Relaxed structures: HfN

Films of HfN with (001) faces were cut to different thicknesses. Each has the bulk's composition, and bare surfaces. The in-plane lattice was held at the bulk's, and all atoms relaxed.

The (001) surface of HfN (Fm-3m), 4.5 Å film, relaxed in PBEsol (VASP):
4
Lattice="3.175 0 0 0 3.175 0 0 0 15.2451" pbc="T T F"
N 0 0 6.473
Hf 1.588 1.588 6.571
Hf 0 0 8.674
N 1.588 1.588 8.772
